Crystal record: Sr2Ca2Co3F14 (P-62m)

The starting structure is that of Sr4Zn3F14 (P-62m), with Zn replaced by Co, and the Sr on one of its sites replaced by Ca.

Method
VASP relaxed the atoms and the lattice in PBE+U, with PBE PAW potentials (F, Ca_pv, Co, Sr_sv), a 520 eV cutoff, Gaussian smearing of 0.05 eV, U = 3.32 eV on Co d and 4×4×3 k-points along the computed cell's own vectors. r2SCAN was run once at that geometry, with no U, from the same starting spins. The spins are collinear and spin–orbit coupling is left out, so no moment has an orbital part. An atom's moment is the part within a sphere round it, so the atoms' moments needn't add up to the cell's. In a test, such moments on V to Ni lay typically 0.2 to 0.4 μB from measured ordered moments. In a test, a search of spin orders like the one below ended with antiparallel spins for three in four known antiferromagnets, and with parallel ones for seven in eight ferromagnets.

Computing times, on virtual CPUs of a shared Intel Xeon server
Method | k-points | Work | Runs | Total CPU time
PBE+U (VASP) | 4×4×3 | 1 cell of 21 atoms, relaxed | 7 | 4.2 h
r2SCAN (VASP) | 4×4×3 | 1 cell of 21 atoms, fixed geometry | 1 | 2.5 h
A total includes any relaxation, mostly from another method's geometry, and further runs for band edges, spin states, other properties or references, whose cells and meshes can differ.

The PBE+U formation energy is against the pure elements, each relaxed by the same method but with no U on Co. It includes the fitted corrections of Wang et al. (2021) that the Materials Project uses: −0.462 eV for each F and −1.638 eV for each Co. In a test on known compounds, such values lay typically 0.05 eV per atom from measured enthalpies, and over 0.18 in one case of ten. It doesn't show whether the crystal is stable against other compounds.

Structure
The crystal is hexagonal (P-62m). Its 21-atom cell in extended XYZ format, in Å:
21
Lattice="6.9379 0 0 -3.469 6.0084 0 0 0 6.8089" pbc="T T T"
F 1.568 0 0
F -2.083 3.608 4.946
F 1.386 2.401 4.946
F 3.469 2.003 0
F 0 4.006 0
F 4.166 0 4.946
F 2.685 4.65 0
F 2.625 4.547 3.404
F -0.844 1.462 3.404
F 1.688 0 3.404
F 4.166 0 1.863
F -2.083 3.608 1.863
F 1.386 2.401 1.863
F -0.784 1.358 0
Ca 0 0 1.794
Ca 0 0 5.015
Co 3.551 0 0
Co 1.693 2.933 0
Co -1.776 3.075 0
Sr 0 4.006 3.404
Sr 3.469 2.003 3.404

Spin moments in μB, in the same order of atoms:
PBE+U: 0.04 −0.04 0.04 0.02 0.02 0.04 0.04 0.00 0.00 0.00 0.04 −0.04 0.04 −0.04 0.00 0.00 2.77 2.77 −2.76 0.00 0.00
r2SCAN: 0.06 −0.05 0.05 0.02 0.02 0.05 0.06 0.00 0.00 0.00 0.05 −0.05 0.05 −0.05 0.00 0.00 2.73 2.73 −2.72 0.00 0.00

Results
Property | Method and value
Net spin moment of the 21-atom cell | PBE+U gives 3.00 μB, r2SCAN gives 3.00 μB
Formation energy | PBE+U gives −3.379 eV/atom
Volume | PBE+U gives 13.52 Å³ per atom

In PBE+U the state given has antiparallel spins that don't cancel, and a gap at the computed k-points. Its spins started with sizes of 4 μB on Co. The crystal was first relaxed from a start with parallel spins, and one other pattern of signs was then tried at that geometry. That lay 3 meV per atom of Co below the first state, so it was relaxed in its turn and is the one given. The first had parallel spins, with a net moment of 9.00 μB for this cell. So small a difference leaves the true order open. The relaxation kept the symmetry of the atoms and their starting spins. Any distortions of under 0.02 Å were then averaged out.